Relaxed structures: Rh5Ni2

Hydrostatic pressure was applied to Rh5Ni2. The atoms and the lattice relaxed at each pressure.

Rh5Ni2 (I4/mmm), at 2 GPa, spin-polarized, relaxed in PBEsol (VASP):
{"group": "I4/mmm", "cell": {"a": 2.651, "c": 25.012}, "sites": [["Ni", "4e", 0, 0, 0.2807], ["Rh", "2a", 0, 0, 0], ["Rh", "4e", 0, 0, 0.151], ["Rh", "4e", 0, 0, 0.4241]]}

Rh5Ni2 (I4/mmm), at 4 GPa, spin-polarized, relaxed in PBEsol (VASP):
{"group": "I4/mmm", "cell": {"a": 2.646, "c": 24.925}, "sites": [["Ni", "4e", 0, 0, 0.2806], ["Rh", "2a", 0, 0, 0], ["Rh", "4e", 0, 0, 0.1512], ["Rh", "4e", 0, 0, 0.424]]}

Rh5Ni2 (I4/mmm), at 6 GPa, spin-polarized, relaxed in PBEsol (VASP):
{"group": "I4/mmm", "cell": {"a": 2.642, "c": 24.843}, "sites": [["Ni", "4e", 0, 0, 0.2805], ["Rh", "2a", 0, 0, 0], ["Rh", "4e", 0, 0, 0.1513], ["Rh", "4e", 0, 0, 0.4239]]}

Rh5Ni2 (I4/mmm), at 8 GPa, spin-polarized, relaxed in PBEsol (VASP):
{"group": "I4/mmm", "cell": {"a": 2.636, "c": 24.778}, "sites": [["Ni", "4e", 0, 0, 0.2804], ["Rh", "2a", 0, 0, 0], ["Rh", "4e", 0, 0, 0.1514], ["Rh", "4e", 0, 0, 0.4239]]}
